Relaxed structures: HfAsP

In HfAsP, every P atom was replaced by N, Sb or Bi. Each began in the structure of HfAsP, and the atoms and the lattice relaxed within its symmetry.

HfAsP (P4/nmm), relaxed in TM (VASP):
{"group": "P4/nmm", "origin": 2, "cell": {"a": 3.578, "c": 7.921}, "sites": [["As", "2c", 0.25, 0.25, 0.3852], ["Hf", "2c", 0.25, 0.25, 0.745], ["P", "2a", 0.25, 0.75, 0]]}

HfAsP (P4/nmm), relaxed in HSE06 (our DFT code):
{"group": "P4/nmm", "origin": 2, "cell": {"a": 3.608, "c": 7.973}, "sites": [["As", "2c", 0.25, 0.25, 0.3836], ["Hf", "2c", 0.25, 0.25, 0.7441], ["P", "2a", 0.25, 0.75, 0]]}

HfAsN (P4/nmm), unstable to distortion according to a learned potential, relaxed in PBEsol (our DFT code):
{"group": "P4/nmm", "origin": 2, "cell": {"a": 3.824, "c": 6.611}, "sites": [["As", "2c", 0.25, 0.25, 0.4527], ["Hf", "2c", 0.25, 0.25, 0.8658], ["N", "2a", 0.25, 0.75, 0]]}

HfAsN (P4/nmm), unstable to distortion according to a learned potential, relaxed in TM (VASP):
{"group": "P4/nmm", "origin": 2, "cell": {"a": 3.822, "c": 6.575}, "sites": [["As", "2c", 0.25, 0.25, 0.449], ["Hf", "2c", 0.25, 0.25, 0.8648], ["N", "2a", 0.25, 0.75, 0]]}

HfAsN (P4/nmm), unstable to distortion according to a learned potential, relaxed in HSE06 (our DFT code):
{"group": "P4/nmm", "origin": 2, "cell": {"a": 3.849, "c": 6.701}, "sites": [["As", "2c", 0.25, 0.25, 0.4594], ["Hf", "2c", 0.25, 0.25, 0.8688], ["N", "2a", 0.25, 0.75, 0]]}

HfAsSb (P4/nmm), relaxed in PBEsol (our DFT code):
{"group": "P4/nmm", "origin": 2, "cell": {"a": 3.965, "c": 8.187}, "sites": [["As", "2c", 0.25, 0.25, 0.3797], ["Hf", "2c", 0.25, 0.25, 0.713], ["Sb", "2a", 0.25, 0.75, 0]]}

HfAsSb (P4/nmm), relaxed in TM (VASP):
{"group": "P4/nmm", "origin": 2, "cell": {"a": 3.958, "c": 8.158}, "sites": [["As", "2c", 0.25, 0.25, 0.3784], ["Hf", "2c", 0.25, 0.25, 0.714], ["Sb", "2a", 0.25, 0.75, 0]]}

HfAsSb (P4/nmm), relaxed in HSE06 (our DFT code):
{"group": "P4/nmm", "origin": 2, "cell": {"a": 3.971, "c": 8.349}, "sites": [["As", "2c", 0.25, 0.25, 0.3816], ["Hf", "2c", 0.25, 0.25, 0.7082], ["Sb", "2a", 0.25, 0.75, 0]]}

HfAsBi (P4/nmm), relaxed in PBEsol (our DFT code):
{"group": "P4/nmm", "origin": 2, "cell": {"a": 4.096, "c": 8.3}, "sites": [["As", "2c", 0.25, 0.25, 0.3736], ["Bi", "2a", 0.25, 0.75, 0], ["Hf", "2c", 0.25, 0.25, 0.6961]]}

HfAsBi (P4/nmm), relaxed in LDA (GPAW):
{"group": "P4/nmm", "origin": 2, "cell": {"a": 4.062, "c": 8.207}, "sites": [["As", "2c", 0.25, 0.25, 0.374], ["Bi", "2a", 0.25, 0.75, 0], ["Hf", "2c", 0.25, 0.25, 0.6984]]}

HfAsBi (P4/nmm), relaxed in TM (VASP):
{"group": "P4/nmm", "origin": 2, "cell": {"a": 4.094, "c": 8.263}, "sites": [["As", "2c", 0.25, 0.25, 0.3726], ["Bi", "2a", 0.25, 0.75, 0], ["Hf", "2c", 0.25, 0.25, 0.697]]}

HfAsBi (P4/nmm), relaxed in HSE06 (our DFT code):
{"group": "P4/nmm", "origin": 2, "cell": {"a": 4.099, "c": 8.474}, "sites": [["As", "2c", 0.25, 0.25, 0.3772], ["Bi", "2a", 0.25, 0.75, 0], ["Hf", "2c", 0.25, 0.25, 0.6941]]}
